Relaxed structures: Ga3V3N8

In Ga3V3N8, one N atom in 16 (site 3 of 8) was replaced by C or Si. All runs used one cell of 28 atoms, in which the atoms and the lattice relaxed.

C substituting for N (site 3 of 8) in Ga3V3N8 (Pm), 1 in 16, spin-polarized, relaxed in PBEsol (VASP):
28
Lattice="0 -6.4194 0 8.1813 0 0.1537 -3.9574 3.2097 6.5934" pbc="T T T"
N 2.747 -4.853 0.065
N 2.747 -1.567 0.065
N 5.603 -3.21 0.222
N 5.616 0 0.238
V 5.664 -4.814 1.101
V 5.664 -1.605 1.101
N -1.016 -4.815 1.856
N -1.016 -1.604 1.856
V 2.574 -4.817 1.962
N 1.689 -3.21 2.04
V 2.574 -1.603 1.962
N 1.679 0 2.076
N 4.349 -4.803 2.338
N 4.349 -1.616 2.338
Ga -0.248 -3.21 2.513
Ga -0.245 0 2.508
N 2.456 -1.616 4.227
N 2.456 1.616 4.227
Ga 4.381 -1.618 4.311
Ga 4.381 1.618 4.311
N -0.206 -3.21 4.406
N -0.221 0 4.421
Ga 1.665 -3.21 4.88
Ga 1.699 0 4.86
N 5.194 -3.21 4.99
C 5.25 0 4.98
V -1.422 -3.21 5.659
V -1.313 0 5.762

Si substituting for N (site 3 of 8) in Ga3V3N8 (Pm), 1 in 16, spin-polarized, relaxed in PBEsol (VASP):
28
Lattice="0 -6.1991 0 8.4391 0 0.1018 -4.127 3.0996 6.7261" pbc="T T T"
Si 1.266 -3.1 0.077
N 5.788 0 0.106
V 5.791 -4.668 1.07
V 5.791 -1.532 1.07
N -1.162 -4.646 1.928
N 1.444 -3.1 1.917
N -1.162 -1.553 1.928
N 1.592 0 1.999
V 2.552 -4.662 2.096
V 2.552 -1.537 2.096
N 4.42 -4.689 2.173
N 4.42 -1.51 2.173
Ga -0.307 0 2.531
Ga -0.415 -3.1 2.692
N 2.612 -1.597 4.141
Ga 4.594 -1.379 4.144
Ga 4.594 1.379 4.144
N 2.612 1.597 4.141
N -0.104 0 4.44
N -0.196 -3.1 4.567
N 5.409 -3.1 4.774
Ga 1.873 0 4.771
Ga 1.725 -3.1 4.904
V -1.6 -3.1 5.655
V -0.376 0 6.119
N -1.623 -1.355 6.552
N -1.623 1.355 6.552
N 1.464 0 6.727
